Relaxed structures: RbAuSe

In RbAuSe, one Au atom in 8 was replaced by Hg or Pb. All runs used one cell of 24 atoms, in which the atoms and the lattice relaxed.

RbAuSe (Cmcm), relaxed in r2SCAN+rVV10:
{"group": "Cmcm", "cell": {"a": 6.72, "b": 8.353, "c": 6.686}, "sites": [["Au", "4a", 0, 0, 0], ["Rb", "4c", 0, 0.3684, 0.25], ["Se", "4c", 0, 0.2119, 0.75]]}

RbAuSe (Cmcm), relaxed in HSEsol:
{"group": "Cmcm", "cell": {"a": 6.777, "b": 8.348, "c": 6.805}, "sites": [["Au", "4a", 0, 0, 0], ["Rb", "4c", 0, 0.3661, 0.25], ["Se", "4c", 0, 0.2052, 0.75]]}

Hg substituting for Au in RbAuSe (Cmcm), 1 in 8, spin-polarized, relaxed in HSE06:
{"group": "C2/m", "cell": {"a": 14.377, "b": 13.794, "c": 11.011, "beta": 129.56}, "sites": [["Au", "2a", 0, 0, 0], ["Au", "4f", 0.25, 0.25, 0.5], ["Au", "4h", 0, 0.2553, 0.5], ["Au", "4i", 0.24, 0, 0.9964], ["Hg", "2b", 0, 0.5, 0], ["Rb", "4i", 0.0596, 0, 0.3682], ["Rb", "4i", 0.0602, 0.5, 0.3756], ["Rb", "8j", 0.1969, 0.25, 0.1391], ["Se", "4i", 0.2195, 0, 0.1991], ["Se", "4i", 0.2476, 0, 0.7827], ["Se", "8j", 0.0305, 0.254, 0.306]]}

Hg substituting for Au in RbAuSe (Cmcm), 1 in 8, spin-polarized, relaxed in PBEsol:
{"group": "C2/m", "cell": {"a": 13.584, "b": 13.482, "c": 10.716, "beta": 127.95}, "sites": [["Au", "2b", 0, 0.5, 0], ["Au", "4f", 0.25, 0.25, 0.5], ["Au", "4h", 0, 0.2456, 0.5], ["Au", "4i", 0.2412, 0.5, 0.9912], ["Hg", "2a", 0, 0, 0], ["Rb", "4i", 0.0601, 0, 0.3721], ["Rb", "4i", 0.0609, 0.5, 0.366], ["Rb", "8j", 0.1978, 0.2492, 0.1399], ["Se", "4i", 0.2253, 0.5, 0.2039], ["Se", "4i", 0.2439, 0.5, 0.7678], ["Se", "8j", 0.0256, 0.247, 0.2949]]}

Hg substituting for Au in RbAuSe (Cmcm), 1 in 8, spin-polarized, relaxed in r2SCAN:
{"group": "C2/m", "cell": {"a": 13.831, "b": 13.642, "c": 10.813, "beta": 128.35}, "sites": [["Au", "2b", 0, 0.5, 0], ["Au", "4f", 0.25, 0.25, 0.5], ["Au", "4h", 0, 0.2451, 0.5], ["Au", "4i", 0.2413, 0.5, 0.9915], ["Hg", "2a", 0, 0, 0], ["Rb", "4i", 0.0604, 0, 0.3734], ["Rb", "4i", 0.0612, 0.5, 0.3658], ["Rb", "8j", 0.1976, 0.2492, 0.1385], ["Se", "4i", 0.2243, 0.5, 0.2023], ["Se", "4i", 0.2433, 0.5, 0.7685], ["Se", "8j", 0.0265, 0.2467, 0.2967]]}

Hg substituting for Au in RbAuSe (Cmcm), 1 in 8, spin-polarized, relaxed in r2SCAN+rVV10:
{"group": "C2/m", "cell": {"a": 13.405, "b": 13.399, "c": 10.651, "beta": 127.61}, "sites": [["Au", "2b", 0, 0.5, 0], ["Au", "4f", 0.25, 0.25, 0.5], ["Au", "4h", 0, 0.2462, 0.5], ["Au", "4i", 0.2428, 0.5, 0.9895], ["Hg", "2a", 0, 0, 0], ["Rb", "4i", 0.062, 0, 0.3753], ["Rb", "4i", 0.0628, 0.5, 0.3657], ["Rb", "8j", 0.1962, 0.2486, 0.1353], ["Se", "4i", 0.2284, 0.5, 0.2061], ["Se", "4i", 0.2409, 0.5, 0.76], ["Se", "8j", 0.0231, 0.2472, 0.2896]]}

Hg substituting for Au in RbAuSe (Cmcm), 1 in 8, spin-polarized, relaxed in HSEsol:
{"group": "C2/m", "cell": {"a": 13.654, "b": 13.525, "c": 10.727, "beta": 128.16}, "sites": [["Au", "2b", 0, 0.5, 0], ["Au", "4f", 0.25, 0.25, 0.5], ["Au", "4h", 0, 0.2458, 0.5], ["Au", "4i", 0.2415, 0.5, 0.9918], ["Hg", "2a", 0, 0, 0], ["Rb", "4i", 0.0606, 0.5, 0.3664], ["Rb", "4i", 0.0609, 0, 0.3737], ["Rb", "8j", 0.1973, 0.2494, 0.1387], ["Se", "4i", 0.2244, 0.5, 0.2024], ["Se", "4i", 0.245, 0.5, 0.7699], ["Se", "8j", 0.0264, 0.2467, 0.2967]]}

Pb substituting for Au in RbAuSe (Cmcm), 1 in 8, spin-polarized, relaxed in HSE06:
24
Lattice="-7.0104 0.2266 -6.4681 6.7693 -0.0524 -6.1963 -6.6795 -11.2243 -0.0507" pbc="T T T"
Au -0.208 0.118 -12.505
Se -4.218 -3.768 -11.15
Rb -0.749 -3.197 -11.018
Se -6.386 -9.496 -10.825
Au -3.457 -5.483 -9.604
Pb -8.233 -10.677 -9.055
Se -2.689 -7.181 -8.041
Rb -6.201 -7.537 -7.923
Rb -4.077 -2.226 -7.95
Se -0.501 -1.799 -7.876
Rb 2.884 -2.268 -7.783
Au -6.722 -11.134 -6.43
Au -3.392 -5.508 -6.411
Rb -9.693 -8.829 -4.963
Rb -2.868 -8.822 -5.032
Se -6.257 -9.357 -4.828
Se -4.108 -3.856 -4.773
Rb -0.63 -3.325 -4.744
Au -6.689 -11.154 -3.237
Au -3.386 -5.596 -3.225
Se -2.639 -7.352 -1.704
Se -0.459 -1.693 -1.57
Rb -6.076 -7.915 -1.54
Au -3.305 -5.646 -0.093

Pb substituting for Au in RbAuSe (Cmcm), 1 in 8, spin-polarized, relaxed in PBEsol:
24
Lattice="-7.0962 0.1632 -6.2238 6.787 0.0483 -5.8885 -6.8472 -10.6755 -0.0425" pbc="T T T"
Au -0.274 0.137 -11.903
Rb -1.067 -3.102 -10.525
Se -6.244 -9.051 -10.273
Au -3.601 -5.14 -9.234
Pb -8.313 -10.046 -8.631
Se -9.597 -6.859 -7.91
Se -2.544 -6.754 -7.768
Rb -6.169 -7.017 -7.556
Rb -4.378 -1.907 -7.613
Rb 2.565 -1.926 -7.476
Se -0.822 -1.845 -7.404
Au -3.494 -5.179 -6.181
Au -0.12 0.071 -6.039
Rb -2.85 -8.477 -4.951
Rb -9.646 -8.515 -4.793
Se -6.188 -8.843 -4.592
Se -4.473 -3.644 -4.586
Se 2.497 -3.661 -4.483
Rb -0.905 -3.326 -4.42
Au -6.9 -10.605 -3.073
Au -3.526 -5.336 -3.12
Se -0.795 -1.614 -1.46
Rb -5.988 -7.467 -1.391
Au -3.378 -5.347 -0.142

Pb substituting for Au in RbAuSe (Cmcm), 1 in 8, spin-polarized, relaxed in r2SCAN:
24
Lattice="-7.1448 0.181 -6.4036 6.8662 0.0046 -6.0973 -6.8616 -10.5471 -0.0468" pbc="T T T"
Au -0.221 0.099 -12.285
Rb -1.002 -3.102 -10.865
Se -6.295 -8.982 -10.583
Au -3.597 -5.094 -9.52
Pb -8.34 -9.98 -8.878
Se -9.691 -6.718 -8.124
Se -2.582 -6.711 -8.004
Rb -4.367 -1.894 -7.868
Rb -6.204 -6.932 -7.799
Se -0.751 -1.896 -7.655
Rb 2.664 -1.924 -7.747
Au -3.487 -5.122 -6.384
Au -0.07 0.016 -6.252
Rb -2.813 -8.379 -5.07
Rb -9.71 -8.403 -4.935
Se -6.211 -8.755 -4.778
Se -4.441 -3.579 -4.759
Se 2.583 -3.628 -4.627
Rb -0.858 -3.294 -4.564
Au -6.898 -10.48 -3.191
Au -3.543 -5.245 -3.221
Rb -6.051 -7.367 -1.477
Se -0.734 -1.598 -1.515
Au -3.402 -5.253 -0.127

Pb substituting for Au in RbAuSe (Cmcm), 1 in 8, spin-polarized, relaxed in HSEsol:
24
Lattice="-7.0017 0.2311 -6.2734 6.7161 -0.0401 -5.9607 -6.6492 -10.8947 -0.0535" pbc="T T T"
Au -0.255 0.121 -12.069
Rb -0.873 -3.157 -10.646
Se -6.3 -9.177 -10.44
Au -3.481 -5.294 -9.303
Pb -8.195 -10.314 -8.732
Se -2.598 -6.968 -7.805
Rb -4.153 -2.055 -7.688
Rb -6.122 -7.235 -7.648
Se -0.601 -1.796 -7.573
Rb 2.757 -2.11 -7.515
Au -6.727 -10.797 -6.184
Au -3.395 -5.323 -6.217
Rb -2.814 -8.615 -4.903
Rb -9.585 -8.616 -4.839
Se -6.165 -9.018 -4.642
Se -4.213 -3.705 -4.621
Se 2.658 -3.83 -4.517
Rb -0.728 -3.319 -4.546
Au -6.669 -10.832 -3.12
Au -3.395 -5.431 -3.135
Se -2.534 -7.169 -1.677
Rb -5.97 -7.631 -1.451
Se -0.554 -1.703 -1.508
Au -3.285 -5.472 -0.116
